Computed properties of MgPb2Hg2Te5 (Imm2)

MgPb2Hg2Te5 was modelled from MgCd2Hg2Te5 (Imm2; itself made from CdTe by substitution) by replacing Cd by Pb.

Method
The geometry is from r2SCAN (VASP, 500 eV cutoff) under symmetry constraints. Single-point runs followed with the hybrid HSE06 (VASP). Values from PBEsol (VASP) and the machine-learned potential PET-OMat-S follow a separate relaxation.

Computing times, on virtual CPUs of a shared Intel Xeon server
Method | k-points | One run
r2SCAN (VASP) | 7×7×7 | 8.9 min on 16 CPUs
PBEsol (VASP) | 7×7×7 | 2.4 min on 8 CPUs
TPSS (VASP) | 7×7×7 | 9.4 min on 4 CPUs
HSE06 (VASP) | 4×4×4 | 43 min on 16 CPUs
PET-OMat-S | n/a | under 1 s on 1 CPU
One run is the wall time to compute the 10-atom cell from scratch, at fixed geometry with those k-points, plus any analysis of its bands, orbitals and charges, which differs between methods.

A machine-learned potential finds that this structure, once disturbed, distorts and gains at least 38 meV per atom. Spin-orbit coupling is left out of the properties listed below, though the crystal holds Hg, Pb and Te.

Structure
The crystal is orthorhombic (Imm2). Its primitive cell in POSCAR format:
MgPb2Hg2Te5
1.0
0 4.7522 0
4.7548 0 0
-2.3774 2.3761 -17.6316
Mg Pb Te Hg
1 2 5 2
Direct
0.5948 0.4052 0.8103
0.4032 0.5968 0.1935
0.1959 0.8041 0.6081
0.8447 0.6553 0.3106
0.2538 0.2462 0.4924
0.6374 0.8626 0.7253
0.0523 0.4477 0.8955
0.4613 0.0387 0.0773
0.007 0.993 0.986
0.7995 0.2005 0.4009

Mg has 4 Te at 2.81 Å; Hg has 4 Te at 2.86 to 2.87 Å.

Stability
At 0 K, PET-OMat-S finds a vibration that is very soft or unstable.

Properties
Method | Band gap (eV) | Formation energy (eV/atom) | Volume per atom (Å³) | Harmonic-mean hole mass (m_e)
r2SCAN | 0.72 | −0.360 | 39.84 | 0.62
HSE06 | 1.03 | n/a | n/a | n/a
PBEsol | 0.49 | −0.225 | 38.81 | n/a
PET-OMat-S | n/a | −0.306 | 40.99 | n/a

In r2SCAN the gap is indirect; the valence edge is mainly Te p.